Relaxed structures: Ca2W2N5

Films of Ca2W2N5 with (001) faces were cut to different thicknesses. Each has the bulk's composition, and bare surfaces. Indices refer to the conventional cell of the ordered crystal (C2/m). The in-plane lattice was held at the bulk's, and all atoms relaxed.

Ca2W2N5 (C2/m), relaxed in r2SCAN:
{"group": "C2/m", "cell": {"a": 12.332, "b": 3.69, "c": 5.836, "beta": 99.96}, "sites": [["Ca", "4i", 0.0758, 0.5, 0.3099], ["N", "2a", 0, 0, 0], ["N", "4i", 0.1132, 0, 0.5855], ["N", "4i", 0.1796, 0.5, 0.0151], ["W", "4i", 0.1455, 0, 0.8933]]}

Ca2W2N5 (C2/m), relaxed in r2SCAN+D3(BJ):
{"group": "C2/m", "cell": {"a": 12.268, "b": 3.689, "c": 5.802, "beta": 99.89}, "sites": [["Ca", "4i", 0.0761, 0.5, 0.3101], ["N", "2a", 0, 0, 0], ["N", "4i", 0.1141, 0, 0.5826], ["N", "4i", 0.1794, 0.5, 0.0135], ["W", "4i", 0.1457, 0, 0.8921]]}

The (001) surface of Ca2W2N5 (C2/m), 5.7 Å film, relaxed in r2SCAN:
9
Lattice="6.4364 -0.0094 0 -1.0527 3.5368 0 0 0 17.7611" pbc="T T F"
N 4.867 3.374 6.693
Ca 0.543 2.087 7.194
W 4.483 3.259 8.4
N 2.455 2.656 8.581
N 0.977 0.291 8.881
N 4.882 1.453 9.18
W 2.855 0.85 9.361
Ca 0.358 2.032 10.568
N 2.47 0.735 11.068

The (001) surface of Ca2W2N5 (C2/m), 5.7 Å film, relaxed in PBEsol:
9
Lattice="6.4278 -0.001 0 -1.0466 3.5166 0 0 0 17.7611" pbc="T T F"
N 4.852 3.358 6.721
Ca 0.519 2.069 7.216
W 4.465 3.243 8.434
N 2.438 2.64 8.542
N 0.976 0.29 8.881
N 4.895 1.457 9.219
W 2.868 0.854 9.327
Ca 0.386 2.029 10.545
N 2.481 0.738 11.04

The (001) surface of Ca2W2N5 (C2/m), 5.7 Å film, relaxed in r2SCAN+D3(BJ):
9
Lattice="6.4056 -0.0176 0 -1.0521 3.5351 0 0 0 17.7611" pbc="T T F"
N 4.854 3.369 6.677
Ca 0.551 2.088 7.183
W 4.465 3.253 8.385
N 2.443 2.651 8.6
N 0.972 0.289 8.881
N 4.854 1.445 9.161
W 2.832 0.843 9.376
Ca 0.34 2.025 10.578
N 2.443 0.727 11.084

The (001) surface of Ca2W2N5 (C2/m), 11.4 Å film, relaxed in r2SCAN:
18
Lattice="6.4364 -0.0094 0 -1.0527 3.5368 0 0 0 23.4725" pbc="T T F"
N 5.06 3.431 6.601
Ca 0.547 2.088 7.185
W 4.463 3.253 8.249
N 2.409 2.642 8.577
N 4.688 1.395 8.837
N 0.839 0.25 9.104
W 2.695 0.802 9.403
Ca -0.416 1.801 10.759
N 2.872 0.855 11.172
N 0.059 0.018 12.301
Ca 2.294 2.608 12.713
W 0.236 0.07 14.07
N 2.091 0.622 14.368
N 3.627 3.004 14.636
N 5.906 1.758 14.895
W 3.851 1.146 15.223
Ca 1.331 2.321 16.288
N 3.255 0.969 16.871

The (001) surface of Ca2W2N5 (C2/m), 11.4 Å film, relaxed in PBEsol:
18
Lattice="6.4278 -0.001 0 -1.0466 3.5166 0 0 0 23.4725" pbc="T T F"
N 5.052 3.418 6.628
Ca 0.534 2.073 7.224
W 4.449 3.238 8.279
N 2.4 2.628 8.59
N 4.677 1.392 8.879
N 0.832 0.248 9.112
W 2.684 0.799 9.417
Ca -0.389 1.798 10.759
N 2.837 0.844 11.193
N 0.091 0.027 12.279
Ca 2.27 2.59 12.713
W 0.243 0.072 14.056
N 2.096 0.624 14.36
N 3.632 2.995 14.594
N -0.519 1.759 14.882
W 3.86 1.149 15.193
Ca 1.347 2.315 16.248
N 3.257 0.969 16.845

The (001) surface of Ca2W2N5 (C2/m), 11.4 Å film, relaxed in r2SCAN+D3(BJ):
18
Lattice="6.4056 -0.0176 0 -1.0521 3.5351 0 0 0 23.4725" pbc="T T F"
N 5.041 3.425 6.606
Ca 0.548 2.087 7.188
W 4.438 3.245 8.252
N 2.391 2.636 8.59
N 4.661 1.387 8.829
N 0.83 0.247 9.126
W 2.683 0.798 9.416
Ca -0.448 1.791 10.771
N 2.888 0.86 11.181
N 0.027 0.008 12.292
Ca 2.312 2.612 12.701
W 0.233 0.069 14.057
N 2.086 0.621 14.347
N 3.608 2.998 14.644
N 5.878 1.749 14.883
W 3.83 1.14 15.22
Ca 1.315 2.316 16.284
N 3.228 0.961 16.867

The (001) surface of Ca2W2N5 (C2/m), 17.1 Å film, relaxed in r2SCAN:
27
Lattice="6.4364 -0.0094 0 -1.0527 3.5368 0 0 0 29.1839" pbc="T T F"
N 5.094 3.441 6.606
Ca 0.547 2.088 7.201
W 4.451 3.25 8.236
N 2.378 2.633 8.607
N 4.621 1.375 8.765
N 0.791 0.235 9.177
W 2.67 0.795 9.44
Ca 5.725 1.704 10.814
N 3.018 0.898 11.196
N 0.295 0.088 12.268
Ca 1.952 2.506 12.707
W 0.148 0.044 14.037
N 3.516 2.971 14.446
N 1.954 0.581 14.592
N 5.776 1.719 14.738
W 3.759 1.119 15.147
Ca 0.902 2.194 16.476
N 3.612 1.075 16.916
N 0.889 0.265 17.988
Ca 3.567 2.987 18.37
W 1.237 0.368 19.744
N 3.116 0.928 20.007
N 4.67 3.315 20.419
N 0.477 2.067 20.577
W 4.841 1.441 20.948
Ca 2.308 2.612 21.983
N 4.198 1.249 22.578

The (001) surface of Ca2W2N5 (C2/m), 17.1 Å film, relaxed in PBEsol:
27
Lattice="6.4278 -0.001 0 -1.0466 3.5166 0 0 0 29.1839" pbc="T T F"
N 5.091 3.429 6.655
Ca 0.535 2.073 7.266
W 4.433 3.233 8.286
N 2.367 2.619 8.647
N 4.599 1.369 8.816
N 0.777 0.231 9.216
W 2.653 0.79 9.482
Ca 5.717 1.701 10.84
N 3.003 0.894 11.243
N 0.303 0.09 12.27
Ca 1.948 2.494 12.721
W 0.149 0.044 14.043
N 3.515 2.96 14.437
N 1.952 0.581 14.592
N 5.77 1.717 14.747
W 3.755 1.118 15.141
Ca 0.909 2.185 16.463
N 3.6 1.072 16.914
N 0.901 0.268 17.941
Ca 3.568 2.976 18.344
W 1.251 0.372 19.702
N 3.127 0.931 19.968
N 4.686 3.309 20.367
N 0.49 2.06 20.537
W 4.852 1.444 20.898
Ca 2.322 2.605 21.918
N 4.194 1.248 22.529

The (001) surface of Ca2W2N5 (C2/m), 17.1 Å film, relaxed in r2SCAN+D3(BJ):
27
Lattice="6.4056 -0.0176 0 -1.0521 3.5351 0 0 0 29.1839" pbc="T T F"
N 5.072 3.434 6.633
Ca 0.55 2.088 7.223
W 4.426 3.241 8.263
N 2.361 2.627 8.644
N 4.593 1.367 8.782
N 0.781 0.233 9.213
W 2.657 0.791 9.476
Ca 5.672 1.688 10.843
N 3.029 0.901 11.227
N 0.295 0.088 12.27
Ca 1.938 2.501 12.711
W 0.146 0.043 14.037
N 3.492 2.963 14.449
N 1.944 0.578 14.592
N 5.748 1.711 14.735
W 3.741 1.114 15.146
Ca 0.897 2.191 16.473
N 3.592 1.069 16.914
N 0.858 0.255 17.957
Ca 3.569 2.986 18.341
W 1.231 0.366 19.708
N 3.106 0.924 19.971
N 4.647 3.307 20.402
N 0.474 2.065 20.54
W 4.815 1.433 20.921
Ca 2.285 2.604 21.961
N 4.169 1.241 22.551

The (001) surface of Ca2W2N5 (C2/m), 22.8 Å film, relaxed in r2SCAN:
36
Lattice="6.4364 -0.0094 0 -1.0527 3.5368 0 0 0 34.8953" pbc="T T F"
N 5.095 3.442 6.583
Ca 0.551 2.089 7.179
W 4.453 3.25 8.213
N 2.382 2.634 8.587
N 4.624 1.376 8.742
N 0.795 0.236 9.152
W 2.672 0.795 9.419
Ca 5.732 1.706 10.787
N 3.018 0.898 11.176
N 0.309 0.092 12.233
Ca 1.946 2.504 12.69
W 0.122 0.036 13.998
N 3.491 2.964 14.435
N 1.917 0.571 14.625
N 5.731 1.706 14.669
W 3.747 1.115 15.164
Ca 0.815 2.168 16.372
N 3.699 1.101 16.936
N 1.185 0.353 17.959
Ca 3.017 2.823 18.523
W 1.138 0.339 19.731
N 4.537 3.275 20.226
N 2.967 0.883 20.27
N 0.34 2.026 20.461
W 4.762 1.417 20.897
Ca 1.886 2.486 22.205
N 4.575 1.362 22.662
N 1.866 0.555 23.72
Ca 4.536 3.275 24.109
W 2.212 0.658 25.476
N 4.09 1.217 25.744
N 0.26 0.077 26.154
N 1.449 2.356 26.309
W 5.815 1.731 26.683
Ca 3.28 2.901 27.716
N 5.172 1.539 28.313

The (001) surface of Ca2W2N5 (C2/m), 22.8 Å film, relaxed in PBEsol:
36
Lattice="6.4278 -0.001 0 -1.0466 3.5166 0 0 0 34.8953" pbc="T T F"
N 5.101 3.432 6.647
Ca 0.55 2.078 7.261
W 4.441 3.236 8.276
N 2.378 2.622 8.642
N 4.608 1.371 8.81
N 0.787 0.234 9.205
W 2.662 0.792 9.477
Ca 5.725 1.704 10.83
N 3.007 0.895 11.24
N 0.314 0.094 12.254
Ca 1.948 2.494 12.719
W 0.125 0.037 14.024
N 3.493 2.954 14.448
N 1.919 0.571 14.637
N 5.728 1.705 14.705
W 3.744 1.114 15.179
Ca 0.841 2.164 16.368
N 3.672 1.093 16.955
N 1.207 0.359 17.94
Ca 2.992 2.804 18.528
W 1.136 0.338 19.717
N 4.533 3.263 20.191
N 2.961 0.881 20.258
N 0.34 2.015 20.447
W 4.755 1.415 20.871
Ca 1.885 2.475 22.176
N 4.565 1.359 22.641
N 1.873 0.557 23.655
Ca 4.536 3.264 24.065
W 2.218 0.66 25.418
N 4.093 1.218 25.69
N 0.272 0.081 26.085
N 1.455 2.347 26.253
W 5.82 1.732 26.619
Ca 3.283 2.891 27.634
N 5.16 1.536 28.249

The (001) surface of Ca2W2N5 (C2/m), 22.8 Å film, relaxed in r2SCAN+D3(BJ):
36
Lattice="6.4056 -0.0176 0 -1.0521 3.5351 0 0 0 34.8953" pbc="T T F"
N 5.076 3.435 6.626
Ca 0.557 2.09 7.221
W 4.429 3.242 8.255
N 2.366 2.628 8.639
N 4.596 1.368 8.774
N 0.787 0.234 9.205
W 2.66 0.792 9.471
Ca 5.665 1.686 10.838
N 3.037 0.904 11.223
N 0.318 0.095 12.252
Ca 1.926 2.497 12.707
W 0.119 0.035 14.014
N 3.465 2.955 14.452
N 1.904 0.567 14.651
N 5.7 1.697 14.674
W 3.728 1.11 15.181
Ca 0.797 2.161 16.383
N 3.697 1.1 16.952
N 1.162 0.346 17.943
Ca 3.01 2.82 18.512
W 1.131 0.337 19.714
N 2.955 0.879 20.245
N 4.512 3.267 20.222
N 0.342 2.026 20.444
W 4.74 1.411 20.881
Ca 1.881 2.484 22.188
N 4.541 1.351 22.643
N 1.822 0.542 23.672
Ca 4.548 3.278 24.057
W 2.199 0.654 25.424
N 4.072 1.212 25.69
N 0.263 0.078 26.121
N 1.441 2.353 26.256
W 5.784 1.721 26.64
Ca 3.25 2.891 27.674
N 5.136 1.529 28.269
